MgAgNiF6 (P-31c)

The starting structure is that of LiCaNiF6 (P-31c), with Ca replaced by Mg, and Li replaced by Ag.

Method
VASP relaxed the atoms and the lattice in PBE+U, with PBE PAW potentials (F, Mg, Ni_pv, Ag), a 520 eV cutoff, Gaussian smearing of 0.05 eV, U = 6.2 eV on Ni d and 5×5×3 k-points along the computed cell's own vectors. r2SCAN was run once at that geometry, with no U, from the same starting spins. The spins are collinear and spin–orbit coupling is left out, so no moment has an orbital part. An atom's moment is the part within a sphere round it, so the atoms' moments needn't add up to the cell's. In a test, such moments on V to Ni lay typically 0.2 to 0.4 μB from measured ordered moments. In a test, a search of spin orders like the one below ended with antiparallel spins for three in four known antiferromagnets, and with parallel ones for seven in eight ferromagnets.

Computing times, on virtual CPUs of a shared Intel Xeon server
Method | k-points | Work | Runs | Total CPU time
PBE+U (VASP) | 5×5×3 | 1 cell of 18 atoms, relaxed | 9 | 5.4 h
r2SCAN (VASP) | 5×5×3 | 1 cell of 18 atoms, fixed geometry | 1 | 97 min
A total includes any relaxation, mostly from another method's geometry, and further runs for band edges, spin states, other properties or references, whose cells and meshes can differ.

A machine-learned potential finds that the relaxed structure, once disturbed, distorts and gains about 8 meV per atom or more. In a metal, r2SCAN tends to overstate moments. The PBE+U formation energy is against the pure elements, each relaxed by the same method but with no U on Ni. It includes the fitted corrections of Wang et al. (2021) that the Materials Project uses: −0.462 eV for each F and −2.541 eV for each Ni. In a test on known compounds, such values lay typically 0.05 eV per atom from measured enthalpies, and over 0.18 in one case of ten. It doesn't show whether the crystal is stable against other compounds.

Results
Property | Method and value
Net spin moment of the 18-atom cell | PBE+U gives 6.00 μB, r2SCAN gives 5.99 μB
Formation energy | PBE+U gives −2.458 eV/atom
Volume | PBE+U gives 12.32 Å³ per atom

In PBE+U the state given has parallel spins, and no gap or one of under 0.1 eV. Its spins started with sizes of 3 μB on Ni. The crystal was first relaxed from a start with parallel spins, and one other pattern of signs was then tried at that geometry. The first state is the one given. The other had antiparallel spins that cancel, and lay 3 meV per atom of Ni above it. So small a difference leaves the true order open. The relaxation kept the symmetry of the atoms and their starting spins. Any distortions of under 0.02 Å were then averaged out.

Structure
The crystal is trigonal, P-31c (No. 163), with a = 5.324 Å, c = 9.033 Å. These and the sites are of the conventional cell, and the computed one has 18 atoms.

Element | Site | Position | Spin moment in PBE+U (μB) | Spin moment in r2SCAN (μB)
F | 12i | 0.3356, 0.0314, 0.1238 | 0.09 | 0.10
Mg | 2b | 0, 0, 0 | 0.00 | 0.00
Ni | 2d | 2/3, 1/3, 1/4 | 1.84 | 1.84
Ag | 2c | 1/3, 2/3, 1/4 | 0.56 | 0.54